Computed properties of WSnSe2Te2 (P3m1)

WSnSe2Te2 was built from WMoSe2Te2 (P3m1; itself made from MoSe2 by substitution) by replacing Mo by Sn.

Method
The geometry is from rVV10 (our DFT code, 420 eV cutoff) under symmetry constraints.

Computing times, on virtual CPUs of a shared Intel Xeon (Granite Rapids) server
Method | k-points | One run
rVV10 (our DFT code) | 14×14×3 | 2.4 min on 1 CPU
r2SCAN (VASP) | 14×14×3 | not given
HSE06 (our DFT code) | 8×8×2 | 2 min on 4 CPUs
One run is the wall time to compute the 6-atom cell from scratch, at fixed geometry with those k-points, plus any analysis of its bands, orbitals and charges, which differs between methods.

A machine-learned potential finds that this structure, once disturbed, distorts and gains at least 16 meV per atom. The density of states is a broadened average over interpolated bands, and can be 20% or more from the value at the Fermi level itself. The geometry comes from the rVV10 functional, which tends to make lattice constants too large, by up to about 3%.

Structure
data_WSnSe2Te2
_symmetry_space_group_name_H-M 'P3m1'
_symmetry_Int_Tables_number 156
_cell_length_a 3.597
_cell_length_b 3.597
_cell_length_c 14.494
_cell_angle_alpha 90
_cell_angle_beta 90
_cell_angle_gamma 120
loop_
_atom_site_label
_atom_site_fract_x
_atom_site_fract_y
_atom_site_fract_z
Se1 0 0 0.1206
Se2 0.3333 0.6667 0.9066
Sn1 0 0 0.7869
Te1 0.3333 0.6667 0.5977
Te2 0 0 0.3578
W1 0.3333 0.6667 0.2304

Properties
Property | rVV10
Formation energy (eV/atom) | −0.056
Volume per atom (Å³) | 27.06
Density of states at E_F (states/eV per atom) | 0.38

It has no band gap in rVV10, and the states at the Fermi level are mainly Te p and Se p.